Crystal record: Eu2NiMoO6 (Fm-3m)

The starting structure is that of Ba2NiMoO6 (Fm-3m), with Ba replaced by Eu.

Method
VASP relaxed the atoms and the lattice in PBE+U, with PBE PAW potentials (O, Ni_pv, Mo_pv, Eu), a 520 eV cutoff, Gaussian smearing of 0.05 eV, U = 6.2 eV on Ni d, U = 4.38 eV on Mo d, U = 6 eV on Eu f and 5×5×5 k-points along the computed cell's own vectors. The spins are collinear and spin–orbit coupling is left out, so no moment has an orbital part. An atom's moment is the part within a sphere round it, so the atoms' moments needn't add up to the cell's. In a test, such moments on V to Ni lay typically 0.2 to 0.4 μB from measured ordered moments. In a test, a search of spin orders like the one below ended with antiparallel spins for three in four known antiferromagnets, and with parallel ones for seven in eight ferromagnets.

Computing times, on virtual CPUs of a shared server
Method | k-points | Work | Runs | Total CPU time
PBE+U (VASP) | 5×5×5 | 1 cell of 10 atoms, relaxed | 6 | 7.5 h
A total includes any relaxation, mostly from another method's geometry, and further runs for band edges, spin states, other properties or references, whose cells and meshes can differ.

A machine-learned potential finds that the relaxed structure, once disturbed, distorts and gains about 77 meV per atom or more. The PBE+U formation energy is against the pure elements, each relaxed by the same method but with no U on Ni or Mo. It includes the fitted corrections of Wang et al. (2021) that the Materials Project uses: −0.687 eV for each O, −2.541 eV for each Ni and −3.202 eV for each Mo. In a test on known compounds, such values lay typically 0.05 eV per atom from measured enthalpies, and over 0.18 in one case of ten. It doesn't show whether the crystal is stable against other compounds.

Structure
The crystal is cubic (Fm-3m). Its 10-atom cell in extended XYZ format, in Å:
10
Lattice="0 3.975 3.975 3.975 0 3.975 3.975 3.975 0" pbc="T T T"
O 3.975 2.052 3.975
O 3.975 3.975 5.898
O 5.898 3.975 3.975
O 3.975 5.898 3.975
O 3.975 3.975 2.052
O 2.052 3.975 3.975
Ni 0 0 0
Mo 3.975 3.975 3.975
Eu 1.988 1.988 1.988
Eu 5.963 5.963 5.963

Spin moments in μB, in the same order of atoms:
PBE+U: 0.01 0.01 0.01 0.01 0.01 0.01 1.80 0.15 6.71 6.71

Results
Net spin moment of the 10-atom cell: PBE+U gives 16.00 μB
Formation energy: PBE+U gives −2.483 eV/atom
Volume: PBE+U gives 12.56 Å³ per atom

In PBE+U the state given has parallel spins, and a gap at the computed k-points. Its spins started with sizes of 3 μB on Ni, 1 μB on Mo and 7 μB on Eu. The crystal was first relaxed from a start with parallel spins, and two other patterns of signs were then tried at that geometry. The first state is the one given. The nearest other had antiparallel spins that don't cancel, with a net moment of 12.00 μB for this cell, and lay within 1 meV per atom of Eu or Ni of it, above or below. So small a difference leaves the true order open. The relaxation kept the symmetry of the atoms and their starting spins. Any distortions of under 0.02 Å were then averaged out.